Relaxed structures: NbB2

In NbB2, every Nb atom was replaced by Mo or Ta. Each began in the structure of NbB2, and the atoms and the lattice relaxed within its symmetry.

NbB2 (P6/mmm), relaxed in PBE+rVV10L (VASP):
{"group": "P6/mmm", "cell": {"a": 3.104, "c": 3.319}, "sites": [["B", "2d", "1/3", "2/3", 0.5], ["Nb", "1a", 0, 0, 0]]}

MoB2 (P6/mmm), relaxed in PBE+rVV10L (VASP):
{"group": "P6/mmm", "cell": {"a": 3.025, "c": 3.324}, "sites": [["B", "2d", "1/3", "2/3", 0.5], ["Mo", "1a", 0, 0, 0]]}

TaB2 (P6/mmm), relaxed in PBE+rVV10L (VASP):
{"group": "P6/mmm", "cell": {"a": 3.097, "c": 3.322}, "sites": [["B", "2d", "1/3", "2/3", 0.5], ["Ta", "1a", 0, 0, 0]]}

MoB2 (P6/mmm), held on the lattice of NbB2, relaxed in PBEsol (our DFT code):
{"group": "P6/mmm", "cell": {"a": 3.094, "c": 3.292}, "sites": [["B", "2d", "1/3", "2/3", 0.5], ["Mo", "1a", 0, 0, 0]]}

MoB2 (P6/mmm), held on the lattice of NbB2, relaxed in PBE+rVV10L (VASP):
{"group": "P6/mmm", "cell": {"a": 3.104, "c": 3.319}, "sites": [["B", "2d", "1/3", "2/3", 0.5], ["Mo", "1a", 0, 0, 0]]}

MoB2 (P6/mmm), held on the lattice of NbB2, relaxed in r2SCAN (our DFT code):
{"group": "P6/mmm", "cell": {"a": 3.101, "c": 3.325}, "sites": [["B", "2d", "1/3", "2/3", 0.5], ["Mo", "1a", 0, 0, 0]]}

MoB2 (P6/mmm), held on the lattice of NbB2, relaxed in rev-vdW-DF2 (CP2K):
{"group": "P6/mmm", "cell": {"a": 3.104, "c": 3.346}, "sites": [["B", "2d", "1/3", "2/3", 0.5], ["Mo", "1a", 0, 0, 0]]}
